Relaxed structures: Mo2V2S3Se5

In Mo2V2S3Se5, one V atom in 4 (site 2 of 2) was replaced by Sb, Ta or Bi. All runs used one cell of 24 atoms, in which the atoms and the lattice relaxed.

Mo2V2S3Se5 (Pm), relaxed in r2SCAN+D3(BJ):
{"group": "Pm", "cell": {"a": 5.65, "b": 3.255, "c": 12.469, "beta": 90.72}, "sites": [["Mo", "1a", 0.1697, 0, 0.7483], ["Mo", "1b", 0.3507, 0.5, 0.2549], ["S", "1b", 0.3262, 0.5, 0.6267], ["S", "1b", 0.3325, 0.5, 0.8702], ["S", "1b", 0.6881, 0.5, 0.3698], ["Se", "1a", 0.1663, 0, 0.1249], ["Se", "1a", 0.1732, 0, 0.3848], ["Se", "1a", 0.8148, 0, 0.6216], ["Se", "1a", 0.8222, 0, 0.8744], ["Se", "1b", 0.6784, 0.5, 0.1214], ["V", "1a", 0.8336, 0, 0.2545], ["V", "1b", 0.6443, 0.5, 0.7484]]}

Mo2V2S3Se5 (Pm), relaxed in rVV10:
{"group": "Pm", "cell": {"a": 5.74, "b": 3.307, "c": 12.6, "beta": 90.95}, "sites": [["Mo", "1a", 0.3508, 0, 0.2551], ["Mo", "1b", 0.1686, 0.5, 0.7484], ["S", "1a", 0.3243, 0, 0.6265], ["S", "1a", 0.3328, 0, 0.8707], ["S", "1a", 0.69, 0, 0.3698], ["Se", "1a", 0.6776, 0, 0.1202], ["Se", "1b", 0.1661, 0.5, 0.1237], ["Se", "1b", 0.1754, 0.5, 0.3863], ["Se", "1b", 0.813, 0.5, 0.6204], ["Se", "1b", 0.8225, 0.5, 0.8757], ["V", "1a", 0.6438, 0, 0.7485], ["V", "1b", 0.8352, 0.5, 0.2546]]}

Mo2V2S3Se5 (Pm), relaxed in r2SCAN+D3(BJ)-ATM:
{"group": "Pm", "cell": {"a": 5.657, "b": 3.261, "c": 12.594, "beta": 90.68}, "sites": [["Mo", "1a", 0.3493, 0, 0.255], ["Mo", "1b", 0.171, 0.5, 0.7482], ["S", "1a", 0.3275, 0, 0.6278], ["S", "1a", 0.3335, 0, 0.8689], ["S", "1a", 0.6867, 0, 0.3685], ["Se", "1a", 0.6771, 0, 0.1226], ["Se", "1b", 0.1653, 0.5, 0.1262], ["Se", "1b", 0.1719, 0.5, 0.3837], ["Se", "1b", 0.8163, 0.5, 0.6228], ["Se", "1b", 0.8233, 0.5, 0.8732], ["V", "1a", 0.6457, 0, 0.7484], ["V", "1b", 0.8323, 0.5, 0.2547]]}

Ta substituting for V (site 2 of 2) in Mo2V2S3Se5 (Pm), 1 in 4, relaxed in r2SCAN+D3(BJ):
24
Lattice="0 -6.5556 0 5.6851 -3.2778 0.0471 0.1056 3.2778 12.5264" pbc="T T T"
Se 1.834 -3.278 1.544
Se 4.744 -8.193 1.617
Se 1.837 -6.556 1.551
Se 4.744 -4.918 1.617
Mo 3.707 -6.556 3.225
V 0.958 -4.915 3.195
Mo 3.704 -3.278 3.221
V 0.958 -1.641 3.195
S 1.793 -3.278 4.628
S 1.792 0 4.63
Se 4.719 -4.914 4.844
Se 4.719 -1.641 4.844
Se 1.11 -4.87 7.756
Se 1.11 -1.686 7.756
S 3.976 -6.556 7.861
S 3.919 -3.278 7.901
Mo 4.826 -4.908 9.415
V 2.104 -3.278 9.394
Mo 4.826 -1.647 9.415
Ta 2.1 0 9.391
S 3.896 -3.278 10.918
Se 1.082 -1.685 11.003
S 3.949 0 10.959
Se 1.082 1.685 11.003

Ta substituting for V (site 2 of 2) in Mo2V2S3Se5 (Pm), 1 in 4, relaxed in rVV10:
24
Lattice="0 -6.655 0 5.7726 -3.3275 0.0589 0.1322 3.3275 12.6428" pbc="T T T"
Se 1.873 -3.327 1.546
Se 4.825 -8.317 1.626
Se 1.877 -6.655 1.552
Se 4.825 -4.993 1.626
V 0.975 -4.991 3.23
V 0.975 -1.664 3.23
Mo 3.771 -6.655 3.267
Mo 3.769 -3.327 3.263
S 1.823 -3.327 4.679
S 1.821 0 4.683
Se 4.793 -4.989 4.921
Se 4.793 -1.666 4.921
Se 1.15 -4.945 7.811
Se 1.15 -1.71 7.811
S 4.059 -6.655 7.934
S 4.002 -3.327 7.975
Mo 4.92 -4.984 9.512
V 2.157 -3.327 9.485
Mo 4.92 -1.671 9.512
Ta 2.15 0 9.481
S 3.973 -3.327 11.034
Se 1.115 -1.71 11.124
S 4.026 0 11.076
Se 1.115 1.71 11.124

Ta substituting for V (site 2 of 2) in Mo2V2S3Se5 (Pm), 1 in 4, relaxed in r2SCAN+D3(BJ)-ATM:
24
Lattice="0 -6.565 0 5.6947 -3.2825 0.0423 0.0941 3.2825 12.642" pbc="T T T"
Se 4.759 -8.205 1.644
Se 1.848 -6.565 1.579
Se 4.759 -4.925 1.644
Se 1.845 -3.282 1.572
V 0.969 -4.922 3.225
Mo 3.718 -3.282 3.249
V 0.969 -1.643 3.225
Mo 3.721 -6.565 3.252
S 1.806 -3.282 4.657
S 1.805 0 4.658
Se 4.736 -4.921 4.872
Se 4.736 -1.643 4.872
Se 1.09 -4.876 7.841
Se 1.09 -1.689 7.841
S 3.96 -6.565 7.941
S 3.905 -3.282 7.982
Mo 4.814 -4.915 9.495
V 2.087 -3.282 9.477
Mo 4.814 -1.65 9.495
Ta 2.084 0 9.475
S 3.885 -3.282 10.998
S 3.936 0 11.04
Se 1.064 -1.688 11.089
Se 1.064 1.688 11.089

Bi substituting for V (site 2 of 2) in Mo2V2S3Se5 (Pm), 1 in 4, spin-polarized, relaxed in r2SCAN+D3(BJ):
24
Lattice="0 -6.6026 0 5.8762 -3.3013 0.0402 0.0938 3.3013 12.6216" pbc="T T T"
Se 1.945 -6.603 1.593
Se 1.937 -3.301 1.577
Se 4.921 -8.25 1.65
Se 4.921 -4.955 1.65
Mo 3.868 -6.603 3.25
V 1.022 -4.952 3.214
Mo 3.867 -3.301 3.239
V 1.022 -1.65 3.214
S 1.912 -3.301 4.635
S 1.905 0 4.652
Se 4.901 -4.948 4.849
Se 4.901 -1.654 4.849
Se 1.021 -4.696 7.706
Se 1.021 -1.907 7.706
S 4.157 -6.603 7.906
S 4.06 -3.301 8.004
Mo 4.988 -5.017 9.471
V 2.141 -3.301 9.474
Mo 4.988 -1.586 9.471
Bi 1.972 0 9.473
S 4.045 -3.301 10.941
S 4.153 0 11.043
Se 0.988 -1.866 11.187
Se 0.988 1.866 11.187

Bi substituting for V (site 2 of 2) in Mo2V2S3Se5 (Pm), 1 in 4, spin-polarized, relaxed in rVV10:
24
Lattice="0 -6.7263 0 5.9602 -3.3631 0.0561 0.1289 3.3631 12.6793" pbc="T T T"
Se 1.976 -6.726 1.591
Se 1.966 -3.363 1.571
Se 5.005 -8.403 1.659
Se 5.005 -5.05 1.659
V 1.029 -5.045 3.24
V 1.029 -1.681 3.24
Mo 3.922 -6.726 3.282
Mo 3.921 -3.363 3.267
S 1.928 -3.363 4.656
S 1.919 0 4.677
Se 4.974 -5.039 4.906
Se 4.974 -1.687 4.906
Se 1.074 -4.79 7.719
Se 1.074 -1.936 7.719
S 4.27 -6.726 7.935
S 4.139 -3.363 8.039
Mo 5.088 -5.105 9.529
V 2.203 -3.363 9.519
Mo 5.088 -1.622 9.529
Bi 2.047 0 9.516
S 4.115 -3.363 11.016
S 4.257 0 11.125
Se 1.032 -1.905 11.262
Se 1.032 1.905 11.262

Bi substituting for V (site 2 of 2) in Mo2V2S3Se5 (Pm), 1 in 4, spin-polarized, relaxed in r2SCAN+D3(BJ)-ATM:
24
Lattice="0 -6.6123 0 5.8867 -3.3062 0.0399 0.0924 3.3062 12.7445" pbc="T T T"
Se 1.949 -6.612 1.621
Se 1.942 -3.306 1.608
Se 4.93 -8.263 1.682
Se 4.93 -4.962 1.682
V 1.026 -4.96 3.245
V 1.026 -1.653 3.245
Mo 3.875 -6.612 3.28
Mo 3.875 -3.306 3.272
S 1.916 -3.306 4.668
S 1.91 0 4.683
Se 4.911 -4.956 4.881
Se 4.911 -1.656 4.881
Se 1.02 -4.698 7.796
Se 1.02 -1.915 7.796
S 4.16 -6.612 7.997
S 4.066 -3.306 8.095
Mo 4.994 -5.025 9.561
V 2.144 -3.306 9.567
Mo 4.994 -1.588 9.561
Bi 1.97 0 9.567
S 4.051 -3.306 11.032
S 4.157 0 11.133
Se 0.986 -1.869 11.28
Se 0.986 1.869 11.28
